Computed properties of InC4Se2F2 (P-1)

This crystal was derived from TlC4O2F2 (P-1) by replacing Tl by In, then replacing O by Se.

VASP relaxed the cell in rev-vdW-DF2, with PBE PAW potentials (C, F, Se, In_d), a 520 eV cutoff, Gaussian smearing of 0.1 eV.

Computing times, on virtual CPUs of a shared Intel Xeon server
Method | k-points | One run
rev-vdW-DF2 (VASP) | 9×5×3 | 3.7 min on 16 CPUs
r2SCAN+rVV10 (VASP) | 9×5×3 | 11 min on 16 CPUs
rMS-RPBEl (VASP) | 9×5×3 | 9.7 min on 16 CPUs
One run is the wall time to compute the 18-atom cell from scratch, at fixed geometry with those k-points, plus any analysis of its bands, orbitals and charges, which differs between methods.

An atom moved by 1.7 Å as the cell relaxed, so its bonds may not be those that it was built with. The cell's proportions changed by 82% as it relaxed. The formation energy's elemental references include diamond-cubic C. The density of states is a broadened average over interpolated bands, and can be 20% or more from the value at the Fermi level itself.

The crystal is triclinic (P-1). Its primitive cell in extended XYZ format, in Å:
18
Lattice="-1.1621 -0.568 4.5195 7.6544 0.3593 -2.4239 -2.8046 9.4422 -1.2187" pbc="T T T"
C 4.768 5.738 -1.193
C -1.081 3.496 2.07
C 4.343 4.659 -0.472
C -0.656 4.574 1.349
C -1.063 6.774 0.201
C 4.751 2.46 0.676
C -1.514 5.633 0.874
C 5.201 3.6 0.003
Se 0.77 7.109 -0.246
Se 2.918 2.125 1.123
Se 5.905 0.964 1.106
Se -2.217 8.269 -0.229
F 3.805 6.619 -1.577
F -0.117 2.614 2.454
F 3.018 4.601 -0.21
F 0.67 4.632 1.087
In -0.203 9.312 -1.751
In 3.891 -0.079 2.628

Formation energy (eV/atom): rev-vdW-DF2 gives −0.234
Volume per atom (Å³): rev-vdW-DF2 gives 16.44
Density of states within 0.4 eV of E_F (states/eV per atom): rev-vdW-DF2 gives 0.11

It has no band gap in rev-vdW-DF2, and the states at the Fermi level are mainly Se p and C p.